Relaxed structures: Ge6STe5

One point defect at a time was put into Ge6STe5: Te-on-Ge antisite (site 5 of 6); Ge vacancy (site 6 of 6); Li interstitial. The perfect cell has 24 atoms. Its lattice was held, and the atoms relaxed.

Ge6STe5 (P1), relaxed in PBEsol:
24
Lattice="0 8.2085 0 2.3903 -4.1042 -6.9434 -10.6456 -2.0521 0.0345" pbc="T T T"
Ge -1.127 -2.061 -6.849
Ge -1.127 2.043 -6.849
Te -3.516 -2.051 -4.975
Te -3.516 2.053 -4.975
Te -7.124 -4.105 -4.945
Te -7.124 -0.001 -4.945
S -0.03 0.013 -4.819
S -0.03 4.117 -4.819
Ge 1.006 -2.053 -3.612
Ge -2.132 0.002 -3.56
Ge 1.006 2.052 -3.612
Ge -2.132 4.106 -3.56
Ge -5.885 -2.059 -3.47
Ge -5.885 2.045 -3.47
Te -8.337 -2.046 -1.529
Te -8.337 2.058 -1.529
Te -1.196 2.051 -1.502
Te -1.196 6.155 -1.502
Te -4.678 0 -1.435
Te -4.678 4.104 -1.435
Ge -10.622 -2.056 0.022
Ge -7.09 0.001 0.003
Ge -10.622 2.048 0.022
Ge -7.09 4.106 0.003

A neutral Te-on-Ge antisite (site 5 of 6) in Ge6STe5 (P1), 24-atom cell, relaxed in PBEsol:
24
Lattice="0 8.2085 0 2.3903 -4.1042 -6.9434 -10.6456 -2.0521 0.0345" pbc="T T T"
Ge -1.109 2.064 -6.854
Ge -1.131 -2.04 -6.75
Ge 2.299 4.136 -6.702
S 0.393 4.101 -5.199
Te -3.627 -1.943 -5.006
Te -3.58 1.955 -5.029
Te -7.078 -4.074 -4.931
S -0.02 -0.057 -4.87
Te -7.098 -0.017 -4.948
Ge 1.03 -2.11 -3.732
Ge 1.059 2.096 -3.675
Ge -2.09 -0.023 -3.553
Te -2.276 4.142 -3.499
Ge -5.891 2.04 -3.445
Ge -6.001 -2.028 -3.272
Te -8.326 -2.033 -1.555
Te -8.361 2.014 -1.549
Te -1.201 2.015 -1.46
Te -1.148 6.212 -1.455
Te -4.654 0.012 -1.426
Te -4.749 4.096 -1.387
Ge -7.094 -0.021 -0.019
Ge -10.623 2.026 0.03
Ge -7.15 4.115 -0.034

A neutral Ge vacancy (site 6 of 6) in Ge6STe5 (P1), 24-atom cell, relaxed in PBEsol:
23
Lattice="0 8.2085 0 2.3903 -4.1042 -6.9434 -10.6456 -2.0521 0.0345" pbc="T T T"
Ge 2.084 4.134 -6.592
Ge -1.046 -2.093 -6.547
S 0.113 4.327 -5.142
Te -7.036 -4.06 -4.998
Te -3.57 -2.043 -5.026
S -0.088 -0.177 -5.004
Te -7.073 -0.016 -5.001
Te -3.474 2.08 -5.029
Ge 1.032 -2.041 -3.731
Ge -2.119 -0.057 -3.652
Ge -5.843 1.99 -3.543
Ge -2.597 4.115 -3.287
Ge -5.995 -2.064 -3.174
Ge -9.321 -0.03 -3.203
Te -8.32 -2.048 -1.576
Te -8.288 2.078 -1.614
Te -4.633 0.023 -1.507
Te -1.21 2.056 -1.522
Te -4.722 4.098 -1.512
Te -1.12 6.201 -1.534
Ge -7.067 0.015 -0.086
Ge -10.557 2.017 -0.039
Ge -3.514 6.122 -0.023

A neutral Li interstitial in Ge6STe5 (P1), 24-atom cell, relaxed in PBEsol:
25
Lattice="0 8.2085 0 2.3903 -4.1042 -6.9434 -10.6456 -2.0521 0.0345" pbc="T T T"
Ge 2.389 0.073 -6.936
Ge -4.541 -4.06 -6.849
Ge -1.041 2.044 -6.716
Te -3.641 2.016 -5.161
Te -7.168 -4.133 -5.101
Te -3.581 -2.026 -5.123
Te -7.183 0.025 -5.101
S -0.169 3.823 -5.058
S -0.16 0.273 -5.029
Li -0.69 -2.06 -4.719
Ge 1.042 2.064 -3.66
Ge -5.927 -2.057 -3.611
Ge -2.13 0.157 -3.554
Ge -2.17 3.945 -3.607
Ge -5.874 2.062 -3.433
Ge -9.197 4.116 -3.219
Te -1.218 2.072 -1.653
Te -4.773 4.133 -1.665
Te -1.281 6.127 -1.673
Te -8.382 -2.026 -1.613
Te -4.767 -0.032 -1.645
Te -8.399 2.023 -1.622
Ge -3.618 2.066 -0.316
Ge -0.029 8.137 -0.063
Ge -7.052 4.071 -0.042
